Computed properties of HfTiO2S2 (Cmmm)

HfTiO2S2 was modelled from ZrTiO2S2 (Cmmm; itself made from TiO2 by substitution) by replacing Zr by Hf.

GPAW relaxed the cell in PBEsol, with GPAW's PBE PAW data sets, plane waves to 800 eV, Gaussian smearing of 0.02 eV. A copy was also relaxed with the machine-learned potential MACE-MPA-0 and PBE (VASP).

Computing times, on virtual CPUs of a shared server
Method | k-points | One run
PBEsol (GPAW) | 5×5×8 | 2.4 min on 2 CPUs
PBE (VASP) | 5×5×8 | not given
rSCAN (VASP) | 5×5×8 | not given
MACE-MPA-0 | n/a | under 1 s on 1 CPU
One run is the wall time to compute the 6-atom cell from scratch, at fixed geometry with those k-points, plus any analysis of its bands, orbitals and charges, which differs between methods.

A machine-learned potential finds that this structure, once disturbed, distorts and gains at least 103 meV per atom. The formation energy's elemental references include the S8 molecule.

The crystal is orthorhombic, Cmmm (No. 65), with a = 6.699 Å, b = 8.663 Å, c = 3.144 Å. Its sites are O 4g (0.183, 0, 0); S 4j (0, 0.281, 1/2); Ti 2d (0, 0, 1/2); Hf 2b (0, 1/2, 0). Hf has 2 O at 2.12 and 4 S at 2.46 Å; Ti has 4 O at 1.99 and 2 S at 2.43 Å.

Method | Formation energy (eV/atom) | Volume per atom (Å³) | Bulk modulus (GPa)
PBEsol | −2.155 | 15.20 | n/a
MACE-MPA-0 | −2.177 | 15.74 | 107
PBE | −2.106 | 15.66 | n/a

It has no band gap in PBEsol.

At 0 K, MACE-MPA-0 finds it unstable, with imaginary vibration at the zone centre (down to 237i cm⁻¹).